Relaxed structures: Zr4CuAs

In Zr4CuAs, one Cu atom in 4 was replaced by Li, Pd or Au. All runs used one cell of 24 atoms, in which the atoms and the lattice relaxed.

Li substituting for Cu in Zr4CuAs (P4/mcc), 1 in 4, relaxed in r2SCAN:
{"group": "I422", "cell": {"a": 9.28, "c": 10.955}, "sites": [["As", "4c", 0, 0.5, 0], ["As", "4d", 0, 0.5, 0.25], ["Cu", "2a", 0, 0, 0], ["Cu", "4e", 0, 0, 0.2465], ["Li", "2b", 0, 0, 0.5], ["Zr", "16k", 0.0952, 0.2481, 0.1253], ["Zr", "16k", 0.096, 0.2508, 0.6282]]}

Li substituting for Cu in Zr4CuAs (P4/mcc), 1 in 4, relaxed in PBEsol:
{"group": "I422", "cell": {"a": 9.184, "c": 10.821}, "sites": [["As", "4c", 0, 0.5, 0], ["As", "4d", 0, 0.5, 0.25], ["Cu", "2a", 0, 0, 0], ["Cu", "4e", 0, 0, 0.2466], ["Li", "2b", 0, 0, 0.5], ["Zr", "16k", 0.0952, 0.2483, 0.1253], ["Zr", "16k", 0.0962, 0.2507, 0.6281]]}

Pd substituting for Cu in Zr4CuAs (P4/mcc), 1 in 4, relaxed in r2SCAN:
{"group": "I422", "cell": {"a": 9.292, "c": 10.932}, "sites": [["As", "4c", 0, 0.5, 0], ["As", "4d", 0, 0.5, 0.25], ["Cu", "2a", 0, 0, 0], ["Cu", "4e", 0, 0, 0.2505], ["Pd", "2b", 0, 0, 0.5], ["Zr", "16k", 0.0938, 0.247, 0.1258], ["Zr", "16k", 0.0947, 0.2495, 0.6272]]}

Pd substituting for Cu in Zr4CuAs (P4/mcc), 1 in 4, relaxed in PBEsol:
{"group": "I422", "cell": {"a": 9.201, "c": 10.798}, "sites": [["As", "4c", 0, 0.5, 0], ["As", "4d", 0, 0.5, 0.25], ["Cu", "2a", 0, 0, 0], ["Cu", "4e", 0, 0, 0.2505], ["Pd", "2b", 0, 0, 0.5], ["Zr", "16k", 0.0938, 0.2473, 0.1257], ["Zr", "16k", 0.095, 0.2496, 0.627]]}

Au substituting for Cu in Zr4CuAs (P4/mcc), 1 in 4, relaxed in r2SCAN:
{"group": "I422", "cell": {"a": 9.318, "c": 10.932}, "sites": [["As", "4c", 0, 0.5, 0], ["As", "4d", 0, 0.5, 0.25], ["Au", "2b", 0, 0, 0.5], ["Cu", "2a", 0, 0, 0], ["Cu", "4e", 0, 0, 0.2488], ["Zr", "16k", 0.0936, 0.2474, 0.1259], ["Zr", "16k", 0.096, 0.2513, 0.6275]]}

Au substituting for Cu in Zr4CuAs (P4/mcc), 1 in 4, relaxed in PBEsol:
{"group": "I422", "cell": {"a": 9.224, "c": 10.807}, "sites": [["As", "4c", 0, 0.5, 0], ["As", "4d", 0, 0.5, 0.25], ["Au", "2b", 0, 0, 0.5], ["Cu", "2a", 0, 0, 0], ["Cu", "4e", 0, 0, 0.2489], ["Zr", "16k", 0.0936, 0.2476, 0.1257], ["Zr", "16k", 0.0962, 0.2514, 0.6275]]}
